Relaxed structures: MgS

Biaxial strain was applied to MgS in the (0001) plane. Positive strain is tensile. The atoms and the rest of the lattice relaxed, so that the only stress is the imposed one.

MgS (P63mc), -2.4% biaxial strain in the (0001) plane, relaxed in LDA (VASP):
{"group": "P6_3mc", "cell": {"a": 3.877, "c": 13.136}, "sites": [["Mg", "2a", 0, 0, 0.4985], ["Mg", "2b", "1/3", "2/3", 0.748], ["S", "2a", 0, 0, 0.3143], ["S", "2b", "1/3", "2/3", 0.5641]]}

MgS (P63mc), -1.2% biaxial strain in the (0001) plane, relaxed in LDA (VASP):
{"group": "P6_3mc", "cell": {"a": 3.925, "c": 12.994}, "sites": [["Mg", "2a", 0, 0, 0.4998], ["Mg", "2b", "1/3", "2/3", 0.7492], ["S", "2a", 0, 0, 0.3131], ["S", "2b", "1/3", "2/3", 0.5629]]}

MgS (P63mc), +1.2% biaxial strain in the (0001) plane, relaxed in LDA (VASP):
{"group": "P6_3mc", "cell": {"a": 4.02, "c": 12.696}, "sites": [["Mg", "2a", 0, 0, 0.0026], ["Mg", "2b", "1/3", "2/3", 0.7514], ["S", "2a", 0, 0, 0.3107], ["S", "2b", "1/3", "2/3", 0.5603]]}

MgS (P63mc), +2.4% biaxial strain in the (0001) plane, relaxed in LDA (VASP):
{"group": "P6_3mc", "cell": {"a": 4.068, "c": 12.538}, "sites": [["Mg", "2a", 0, 0, 0.0042], ["Mg", "2b", "1/3", "2/3", 0.7525], ["S", "2a", 0, 0, 0.3094], ["S", "2b", "1/3", "2/3", 0.5589]]}

MgS (P63mc), +2.4% biaxial strain in the (0001) plane, other dimensions held, relaxed in LDA (VASP):
{"group": "P6_3mc", "cell": {"a": 4.068, "c": 12.848}, "sites": [["Mg", "2a", 0, 0, 0.0025], ["Mg", "2b", "1/3", "2/3", 0.7513], ["S", "2a", 0, 0, 0.3108], ["S", "2b", "1/3", "2/3", 0.5604]]}
